Relaxed structures: Ta2O5

A uniaxial stress strained Ta2O5 along [100]. Positive strain is tensile. The atoms and the rest of the lattice relaxed, so that the only stress is the imposed one.

Ta2O5 (Pmmn), relaxed in PBEsol (VASP):
{"group": "Pmmn", "origin": 2, "cell": {"a": 3.845, "b": 13.016, "c": 3.866}, "sites": [["O", "2a", 0.25, 0.25, 0.0014], ["O", "4e", 0.25, 0.1005, 0.5021], ["O", "4e", 0.25, 0.5648, 0.9994], ["Ta", "4e", 0.25, 0.1038, 0.0057]]}

Ta2O5 (Pmmn), -1% uniaxial strain along [100], relaxed in PBEsol (VASP):
{"group": "Pmmn", "origin": 2, "cell": {"a": 3.807, "b": 13.089, "c": 3.868}, "sites": [["O", "2a", 0.25, 0.25, 0.0015], ["O", "4e", 0.25, 0.1017, 0.5024], ["O", "4e", 0.25, 0.5639, 0.9996], ["Ta", "4e", 0.25, 0.1046, 0.0068]]}

Ta2O5 (Pmmn), -0.5% uniaxial strain along [100], relaxed in PBEsol (VASP):
{"group": "Pmmn", "origin": 2, "cell": {"a": 3.826, "b": 13.052, "c": 3.867}, "sites": [["O", "2a", 0.25, 0.25, 0.0015], ["O", "4e", 0.25, 0.1011, 0.5023], ["O", "4e", 0.25, 0.5643, 0.9995], ["Ta", "4e", 0.25, 0.1042, 0.0063]]}

Ta2O5 (Pmmn), +0.5% uniaxial strain along [100], relaxed in PBEsol (VASP):
{"group": "Pmmn", "origin": 2, "cell": {"a": 3.864, "b": 12.982, "c": 3.865}, "sites": [["O", "2a", 0.25, 0.25, 0.0012], ["O", "4e", 0.25, 0.0999, 0.5019], ["O", "4e", 0.25, 0.5653, 0.9994], ["Ta", "4e", 0.25, 0.1034, 0.0051]]}

Ta2O5 (Pmmn), +1% uniaxial strain along [100], relaxed in PBEsol (VASP):
{"group": "Pmmn", "origin": 2, "cell": {"a": 3.884, "b": 12.948, "c": 3.864}, "sites": [["O", "2a", 0.25, 0.25, 0.0011], ["O", "4e", 0.25, 0.0993, 0.5018], ["O", "4e", 0.25, 0.5657, 0.9994], ["Ta", "4e", 0.25, 0.103, 0.0047]]}

Ta2O5 (Pmmn), +1% uniaxial strain along [100], other dimensions held, relaxed in PBEsol (VASP):
{"group": "Pmmn", "origin": 2, "cell": {"a": 3.884, "b": 13.016, "c": 3.866}, "sites": [["O", "2a", 0.25, 0.25, 0.0008], ["O", "4e", 0.25, 0.0997, 0.5011], ["O", "4e", 0.25, 0.5653, 0.9996], ["Ta", "4e", 0.25, 0.1033, 0.0033]]}
